Relaxed structures: MgInAlO4

A uniaxial stress strained MgInAlO4 along [001]. Positive strain is tensile. The atoms and the rest of the lattice relaxed, so that the only stress is the imposed one.

MgInAlO4 (Imma), -2% uniaxial strain along [001], relaxed in PBEsol (VASP):
{"group": "Imma", "cell": {"a": 5.967, "b": 6.182, "c": 8.443}, "sites": [["Al", "4d", 0.25, 0.25, 0.75], ["In", "4a", 0, 0, 0], ["Mg", "4e", 0, 0.25, 0.3787], ["O", "8h", 0, 0.0349, 0.7464], ["O", "8i", 0.2451, 0.25, 0.9752]]}

MgInAlO4 (Imma), -1% uniaxial strain along [001], relaxed in PBEsol (VASP):
{"group": "Imma", "cell": {"a": 5.946, "b": 6.155, "c": 8.529}, "sites": [["Al", "4d", 0.25, 0.25, 0.75], ["In", "4a", 0, 0, 0], ["Mg", "4e", 0, 0.25, 0.3786], ["O", "8h", 0, 0.034, 0.7478], ["O", "8i", 0.2467, 0.25, 0.9738]]}

MgInAlO4 (Imma), +1% uniaxial strain along [001], relaxed in PBEsol (VASP):
{"group": "Imma", "cell": {"a": 5.906, "b": 6.104, "c": 8.701}, "sites": [["Al", "4c", 0.25, 0.25, 0.25], ["In", "4a", 0, 0, 0], ["Mg", "4e", 0, 0.25, 0.6213], ["O", "8h", 0, 0.0322, 0.2495], ["O", "8i", 0.2495, 0.25, 0.0285]]}

MgInAlO4 (Imma), +2% uniaxial strain along [001], relaxed in PBEsol (VASP):
{"group": "Imma", "cell": {"a": 5.887, "b": 6.079, "c": 8.787}, "sites": [["Al", "4c", 0.25, 0.25, 0.25], ["In", "4a", 0, 0, 0], ["Mg", "4e", 0, 0.25, 0.6213], ["O", "8h", 0, 0.0314, 0.2484], ["O", "8i", 0.2492, 0.25, 0.4705]]}

MgInAlO4 (Imma), +2% uniaxial strain along [001], other dimensions held, relaxed in PBEsol (VASP):
{"group": "Imma", "cell": {"a": 5.926, "b": 6.129, "c": 8.787}, "sites": [["Al", "4c", 0.25, 0.25, 0.25], ["In", "4a", 0, 0, 0], ["Mg", "4e", 0, 0.25, 0.6208], ["O", "8h", 0, 0.0324, 0.2488], ["O", "8i", 0.2492, 0.25, 0.029]]}
